Crystal record: GeSSe (P-3m1)

This crystal was built from SnSSe (P-3m1; itself made from SnSe2 by substitution) by replacing Sn by Ge.

Method
We optimised the atoms and lattice with plane-wave PBE+D3(BJ) in VASP, keeping the symmetry. For comparison we relaxed it with r2SCAN+rVV10 (VASP).

Computing times, on virtual CPUs of a shared server
Method | k-points | One run
PBE+D3(BJ) (VASP) | 12×12×4 | 2.4 min on 1 CPU
r2SCAN+rVV10 (VASP) | 12×12×4 | 3.3 min on 4 CPUs
One run is the wall time to compute the 6-atom cell from scratch, at fixed geometry with those k-points, plus any analysis of its bands, orbitals and charges, which differs between methods.

The density of states is a broadened average over interpolated bands, and can be 20% or more from the value at the Fermi level itself. The formation energy's elemental references include the S8 molecule.

Structure
{"space_group": "P-3m1 (No. 164)", "abc_angstrom": [3.5, 3.5, 11.768], "angles": [90, 90, 120], "sites": [["S", "2d", 0.6667, 0.3333, 0.3831], ["Se", "2d", 0.3333, 0.6667, 0.1314], ["Ge", "1a", 0, 0, 0], ["Ge", "1b", 0, 0, 0.5]]}

Properties
Property | PBE+D3(BJ) | r2SCAN+rVV10
Formation energy (eV/atom) | −0.235 | −0.242
Volume per atom (Å³) | 20.81 | 21.39
Bulk modulus (GPa) | 39 | n/a
Density of states at E_F (states/eV per atom) | 0.20 | 0.13
Shear modulus (GPa) | 21 | n/a

It has no band gap in PBE+D3(BJ), and the states at the Fermi level are mainly Se p.

Stability
At 0 K, PBE+D3(BJ) in the program GPAW finds no imaginary vibration at the zone centre.